Tetragonal Co4AgAl5 from first principles

Co4AgAl5 was derived from Co4PtAl5 (P4/mmm) by replacing Pt by Ag.

Structure relaxed by r2SCAN in the program VASP. Relaxed separately: PBEsol (VASP) and the machine-learned potential MACE-MPA-0.

Computing times, on virtual CPUs of a shared Intel Xeon server
Method | k-points | One run
r2SCAN (VASP) | 12×12×2 | not given
r2SCAN (GPAW) | 12×12×2 | 4.1 min on 4 CPUs
PBEsol (VASP) | 12×12×2 | not given
MS-B86bl (VASP) | 12×12×2 | not given
LAK (VASP) | 12×12×2 | not given
MACE-MPA-0 | n/a | under 1 s on 1 CPU
One run is the wall time to compute the 10-atom cell from scratch, at fixed geometry with those k-points, plus any analysis of its bands, orbitals and charges, which differs between methods.

In a related crystal, the density of states at E_F still moved on a denser k-mesh. The properties listed below are for a state with no moment on Co. The density of states is a broadened average over interpolated bands, and can be 20% or more from the value at the Fermi level itself.

Method | Formation energy (eV/atom) | Volume per atom (Å³) | Bulk modulus (GPa) | Density of states at E_F (states/eV per atom)
r2SCAN | −0.453 | 12.22 | n/a | 0.45
PBEsol | −0.519 | 12.19 | n/a | 0.51
MACE-MPA-0 | −0.492 | 12.45 | 162 | n/a

It has no band gap in r2SCAN, and the states at the Fermi level are mainly Co d. RPA@r2SCAN in the program VASP has no result, as it didn't converge within the allowed steps. The force field EAM has no result, as it relaxes the crystal to another structure.

At 0 K, MACE-MPA-0 finds no imaginary vibration in a supercell of 40 atoms.

Tetragonal, P4/mmm (No. 123), with a = 2.813 Å, c = 15.442 Å
Al 1d (1/2, 1/2, 1/2), 2h (1/2, 1/2, 0.1317), 2h (1/2, 1/2, 0.3160)
Co 2g (0, 0, 0.2224), 2g (0, 0, 0.4082)
Ag 1a (0, 0, 0)